Relaxed structures: RbCd2BO3Br2

In RbCd2BO3Br2, a fraction x of the Br atoms was replaced by Cl. Every composition used one cell of 9 atoms with 2 of these sites, and the atoms and the lattice relaxed.

RbCd2BO3Br2 (R32), relaxed in optB86b-vdW (VASP):
{"group": "R32", "cell": {"a": 5.306, "c": 30.157}, "sites": [["B", "3b", 0, 0, 0.5], ["Br", "6c", 0, 0, 0.2826], ["Cd", "6c", 0, 0, 0.1967], ["O", "9e", 0, 0.261, 0.5], ["Rb", "3a", 0, 0, 0]]}

RbCd2BO3Br2 (R32), relaxed in r2SCAN+D3(BJ) (our DFT code):
{"group": "R32", "cell": {"a": 5.259, "c": 30.341}, "sites": [["B", "3b", 0, 0, 0.5], ["Br", "6c", 0, 0, 0.2814], ["Cd", "6c", 0, 0, 0.1964], ["O", "9e", 0, 0.2614, 0.5], ["Rb", "3a", 0, 0, 0]]}

RbCd2BO3Br2 (R32), relaxed in HISS (our DFT code):
{"group": "R32", "cell": {"a": 5.24, "c": 30.935}, "sites": [["B", "3b", 0, 0, 0.5], ["Br", "6c", 0, 0, 0.2793], ["Cd", "6c", 0, 0, 0.1959], ["O", "9e", 0, 0.2611, 0.5], ["Rb", "3a", 0, 0, 0]]}

RbCd2BO3Br2 (R32), relaxed in HSE06 (VASP):
{"group": "R32", "cell": {"a": 5.286, "c": 31.037}, "sites": [["B", "3b", 0, 0, 0.5], ["Br", "6c", 0, 0, 0.2797], ["Cd", "6c", 0, 0, 0.196], ["O", "9e", 0, 0.2602, 0.5], ["Rb", "3a", 0, 0, 0]]}

RbCd2BO3Br2 (R32), relaxed in AM05 (SIESTA):
{"group": "R32", "cell": {"a": 5.307, "c": 30.641}, "sites": [["B", "3b", 0, 0, 0.5], ["Br", "6c", 0, 0, 0.2809], ["Cd", "6c", 0, 0, 0.1962], ["O", "9e", 0, 0.2625, 0.5], ["Rb", "3a", 0, 0, 0]]}

RbCd2BO3BrCl (R3), relaxed in PBEsol (our DFT code):
{"group": "R3", "cell": {"a": 5.253, "c": 29.205}, "sites": [["B", "3a", 0, 0, 0.5019], ["Br", "3a", 0, 0, 0.7156], ["Cd", "3a", 0, 0, 0.1982], ["Cd", "3a", 0, 0, 0.8029], ["Cl", "3a", 0, 0, 0.282], ["O", "9b", 0.005, 0.265, 0.502], ["Rb", "3a", 0, 0, 0.9932]]}

RbCd2BO3BrCl (R3), relaxed in optB86b-vdW (VASP):
{"group": "R3", "cell": {"a": 5.295, "c": 29.07}, "sites": [["B", "3a", 0, 0, 0.5024], ["Br", "3a", 0, 0, 0.7138], ["Cd", "3a", 0, 0, 0.1985], ["Cd", "3a", 0, 0, 0.8023], ["Cl", "3a", 0, 0, 0.2836], ["O", "9b", 0.0073, 0.265, 0.5026], ["Rb", "3a", 0, 0, 0.9918]]}

RbCd2BO3BrCl (R3), relaxed in r2SCAN+D3(BJ) (our DFT code):
{"group": "R3", "cell": {"a": 5.248, "c": 29.332}, "sites": [["B", "3a", 0, 0, 0.4979], ["Br", "3a", 0, 0, 0.2846], ["Cd", "3a", 0, 0, 0.1973], ["Cd", "3a", 0, 0, 0.8018], ["Cl", "3a", 0, 0, 0.7179], ["O", "9b", 0.0746, 0.4018, 0.1644], ["Rb", "3a", 0, 0, 0.0073]]}

RbCd2BO3BrCl (R3), relaxed in HISS (our DFT code):
{"group": "R3", "cell": {"a": 5.227, "c": 30.043}, "sites": [["B", "3a", 0, 0, 0.5016], ["Br", "3a", 0, 0, 0.7181], ["Cd", "3a", 0, 0, 0.1978], ["Cd", "3a", 0, 0, 0.8036], ["Cl", "3a", 0, 0, 0.2797], ["O", "9b", 0.0034, 0.2634, 0.5017], ["Rb", "3a", 0, 0, 0.994]]}

RbCd2BO3BrCl (R3), relaxed in HSE06 (VASP):
{"group": "R3", "cell": {"a": 5.274, "c": 30.124}, "sites": [["B", "3a", 0, 0, 0.5017], ["Br", "3a", 0, 0, 0.7177], ["Cd", "3a", 0, 0, 0.1979], ["Cd", "3a", 0, 0, 0.8035], ["Cl", "3a", 0, 0, 0.28], ["O", "9b", 0.0037, 0.2625, 0.5018], ["Rb", "3a", 0, 0, 0.9939]]}

RbCd2BO3BrCl (R3), relaxed in AM05 (SIESTA):
{"group": "R3", "cell": {"a": 5.291, "c": 29.792}, "sites": [["B", "3a", 0, 0, 0.5019], ["Br", "3a", 0, 0, 0.7165], ["Cd", "3a", 0, 0, 0.198], ["Cd", "3a", 0, 0, 0.8031], ["Cl", "3a", 0, 0, 0.2811], ["O", "9b", 0.0053, 0.2658, 0.5021], ["Rb", "3a", 0, 0, 0.9932]]}

RbCd2BO3Cl2 (R32), relaxed in PBEsol (our DFT code):
{"group": "R32", "cell": {"a": 5.239, "c": 28.383}, "sites": [["B", "3b", 0, 0, 0.5], ["Cd", "6c", 0, 0, 0.199], ["Cl", "6c", 0, 0, 0.2847], ["O", "9e", 0, 0.2631, 0.5], ["Rb", "3a", 0, 0, 0]]}

RbCd2BO3Cl2 (R32), relaxed in optB86b-vdW (VASP):
{"group": "R32", "cell": {"a": 5.285, "c": 28.117}, "sites": [["B", "3b", 0, 0, 0.5], ["Cd", "6c", 0, 0, 0.1996], ["Cl", "6c", 0, 0, 0.2869], ["O", "9e", 0, 0.2619, 0.5], ["Rb", "3a", 0, 0, 0]]}

RbCd2BO3Cl2 (R32), relaxed in r2SCAN+D3(BJ) (our DFT code):
{"group": "R32", "cell": {"a": 5.237, "c": 28.413}, "sites": [["B", "3b", 0, 0, 0.5], ["Cd", "6c", 0, 0, 0.1992], ["Cl", "6c", 0, 0, 0.2853], ["O", "9e", 0, 0.2623, 0.5], ["Rb", "3a", 0, 0, 0]]}

RbCd2BO3Cl2 (R32), relaxed in HISS (our DFT code):
{"group": "R32", "cell": {"a": 5.215, "c": 29.177}, "sites": [["B", "3b", 0, 0, 0.5], ["Cd", "6c", 0, 0, 0.1984], ["Cl", "6c", 0, 0, 0.2823], ["O", "9e", 0, 0.2621, 0.5], ["Rb", "3a", 0, 0, 0]]}

RbCd2BO3Cl2 (R32), relaxed in HSE06 (VASP):
{"group": "R32", "cell": {"a": 5.261, "c": 29.261}, "sites": [["B", "3b", 0, 0, 0.5], ["Cd", "6c", 0, 0, 0.1985], ["Cl", "6c", 0, 0, 0.2827], ["O", "9e", 0, 0.2612, 0.5], ["Rb", "3a", 0, 0, 0]]}
